Magnetic moments of HoFe2Ni2Si2 (Pnnm)

The starting structure is that of ErFe4Ge2 (Pnnm), with Er replaced by Ho, the Fe on one of its sites replaced by Ni, and Ge replaced by Si.

VASP relaxed the atoms and the lattice in PBE, with PBE PAW potentials (Si, Fe_pv, Ni_pv, Ho_3), a 520 eV cutoff, Gaussian smearing of 0.1 eV and 7×4×2 k-points along the computed cell's own vectors. The spins are collinear and spin–orbit coupling is left out, so no moment has an orbital part. An atom's moment is the part within a sphere round it, so the atoms' moments needn't add up to the cell's. In a test, such moments on V to Ni lay typically 0.2 to 0.4 μB from measured ordered moments. In a test, a search of spin orders like the one below ended with antiparallel spins for three in four known antiferromagnets, and with parallel ones for seven in eight ferromagnets.

Computing times, on virtual CPUs of a shared server
Method | k-points | Work | Runs | Total CPU time
PBE (VASP) | 7×4×2 | 1 cell of 28 atoms, relaxed | 10 | 13 h
A total includes any relaxation, mostly from another method's geometry, and further runs for band edges, spin states, other properties or references, whose cells and meshes can differ.

The 4f electrons of Ho are frozen in the core, as in Ho³⁺, so no computed moment includes theirs. By Hund's rules the free ion has 10 μB, from spin and orbit together, and a crystal's field can lower that. The PBE formation energy is against the pure elements, each relaxed by the same method, and has no fitted corrections. In a test on known compounds, such values lay typically 0.05 eV per atom from measured enthalpies, and over 0.18 in one case of ten. It doesn't show whether the crystal is stable against other compounds.

The crystal is orthorhombic (Pnnm). Its 28-atom cell in fractional coordinates:
a, b, c = 3.705, 7.139, 14.27 Å; α, β, γ = 90°, 90°, 90°
Si 0.5 0.7781 0.8902
Si 0.5 0.2219 0.6098
Si 0 0.7219 0.6402
Si 0 0.2781 0.8598
Si 0.5 0.7781 0.3902
Si 0.5 0.2219 0.1098
Si 0 0.7219 0.1402
Si 0 0.2781 0.3598
Fe 0 0.851 0.7919
Fe 0.5 0.351 0.9581
Fe 0 0.149 0.7081
Fe 0.5 0.649 0.5419
Fe 0 0.851 0.2919
Fe 0.5 0.351 0.4581
Fe 0 0.149 0.2081
Fe 0.5 0.649 0.0419
Ni 0 0.4153 0.579
Ni 0.5 0.9153 0.671
Ni 0 0.5847 0.921
Ni 0.5 0.0847 0.829
Ni 0 0.4153 0.079
Ni 0.5 0.9153 0.171
Ni 0 0.5847 0.421
Ni 0.5 0.0847 0.329
Ho 0.5 0.5 0.75
Ho 0 0 0
Ho 0.5 0.5 0.25
Ho 0 0 0.5

Spin moments in μB, without the 4f electrons of Ho, in the same order of atoms:
PBE: −0.05 −0.02 0.02 −0.05 0.05 0.02 −0.02 0.05 1.69 1.69 1.57 −1.57 −1.69 −1.69 −1.57 1.57 −0.18 0.18 0.18 0.18 0.18 −0.18 −0.18 −0.18 −0.13 −0.13 0.13 0.13

Net spin moment of the 28-atom cell, without the 4f electrons of Ho: PBE gives 0.00 μB
Formation energy: PBE gives −0.537 eV/atom
Volume: PBE gives 13.48 Å³ per atom

In PBE the state given has antiparallel spins that cancel, and no gap or one of under 0.1 eV. Its spins started with sizes of 3 μB on Fe. The cell was doubled to hold this order. The crystal was first relaxed from a start with parallel spins, and two other patterns of signs were then tried at that geometry. The lower lay 1 meV per atom of Fe below the first state, so it was relaxed in its turn and is the one given. The first had parallel spins, with a net moment of 11.83 μB for this cell. So small a difference leaves the true order open. The relaxation kept the symmetry of the atoms and their starting spins. Any distortions of under 0.02 Å were then averaged out.